Trigonal SrCoPdO6 from first principles

SrCoPdO6 was derived from SrRhPdO6 (P312) by replacing Rh by Co.

Method
r2SCAN: meta-GGA DFT (VASP), gave the structure
PBEsol: plane-wave DFT (VASP), relaxed for itself
PET-OMat-S: machine-learned potential, relaxed for itself

Computing times, on virtual CPUs of a shared Intel Xeon server
Method | k-points | One run
r2SCAN (VASP) | 8×8×7 | 4.3 min on 8 CPUs
PBEsol (VASP) | 8×8×7 | 3.1 min on 2 CPUs
PET-OMat-S | n/a | under 1 s on 1 CPU
One run is the wall time to compute the 9-atom cell from scratch, at fixed geometry with those k-points, plus any analysis of its bands, orbitals and charges, which differs between methods.

r2SCAN often misses the gap of magnetic compounds like this one. The density of states is a broadened average over interpolated bands, and can be 20% or more from the value at the Fermi level itself. The spins were started parallel, and another order may lie lower.

Structure
data_SrCoPdO6
_symmetry_space_group_name_H-M 'P312'
_symmetry_Int_Tables_number 149
_cell_length_a 5.024
_cell_length_b 5.024
_cell_length_c 5.374
_cell_angle_alpha 90
_cell_angle_beta 90
_cell_angle_gamma 120
loop_
_atom_site_label
_atom_site_fract_x
_atom_site_fract_y
_atom_site_fract_z
O1 0.6312 0.0192 0.3034
Sr1 0 0 0
Co1 0.6667 0.3333 0.5
Pd1 0.3333 0.6667 0.5

Stability
At 0 K, PET-OMat-S finds no imaginary vibration in a supercell of 72 atoms.

Properties
Property | r2SCAN | PBEsol | PET-OMat-S
Formation energy (eV/atom) | −1.203 | −1.156 | n/a
Spin moment per atom (μB) | 0.33 | 0.33 | n/a
Volume per atom (Å³) | 13.05 | 12.87 | 13.40
Bulk modulus (GPa) | n/a | n/a | 90
Density of states at E_F (states/eV per atom) | 0.49 | 0.55 | n/a

It has no band gap in r2SCAN, and the states at the Fermi level are mainly O p and Co d. The hybrid HSE06 in the program VASP has no result, as it failed a test of convergence. PBEsol+DMFT in the program w2dynamics has no result, as it moved more charge than its fixed density allows.